Computed properties of VAg (P21/m)

VAg was built from VAu (P21/m) by replacing Au by Ag.

The geometry is from PBEsol (VASP, 500 eV cutoff) under symmetry constraints. Single-point runs followed with r2SCAN (Quantum ESPRESSO).

Computing times, on virtual CPUs of a shared AMD EPYC server
Method | k-points | One run
PBEsol (VASP) | 13×13×5 | not given
r2SCAN (Quantum ESPRESSO) | 13×13×5 | 8.1 min on 12 CPUs
mBEEF (VASP) | 13×13×5 | not given
One run is the wall time to compute the 4-atom cell from scratch, at fixed geometry with those k-points, plus any analysis of its bands, orbitals and charges, which differs between methods.

A machine-learned potential finds that this structure, once disturbed, distorts and gains at least 56 meV per atom. In a related crystal, the density of states at E_F and mean Fermi velocity still moved on a denser k-mesh. The Fermi velocity is from interpolated bands, which at times puts it 10 to 20% too low. The density of states is a broadened average over interpolated bands, and can be 20% or more from the value at the Fermi level itself.

The crystal is monoclinic (P21/m). Its primitive cell in extended XYZ format, in Å:
4
Lattice="2.6784 0 0 0 2.6929 0 -0.4053 0 8.2865" pbc="T T T"
V 0.469 0.673 0.915
V 1.804 2.02 7.372
Ag 0.466 0.673 5.259
Ag 1.807 2.02 3.028

Formation energy (eV/atom): PBEsol gives 0.203
Volume per atom (Å³): PBEsol gives 14.94
Density of states at E_F (states/eV per atom): PBEsol gives 0.77, r2SCAN gives 0.67
Mean Fermi velocity (10⁵ m/s): PBEsol gives 3.4, r2SCAN gives 3.8

It has no band gap in PBEsol, and the states at the Fermi level are mainly V d.

The machine-learned potential MACE-MPA-0 relaxes the crystal into a higher symmetry, or very nearly so. In PBEsol it is unstable against its elements.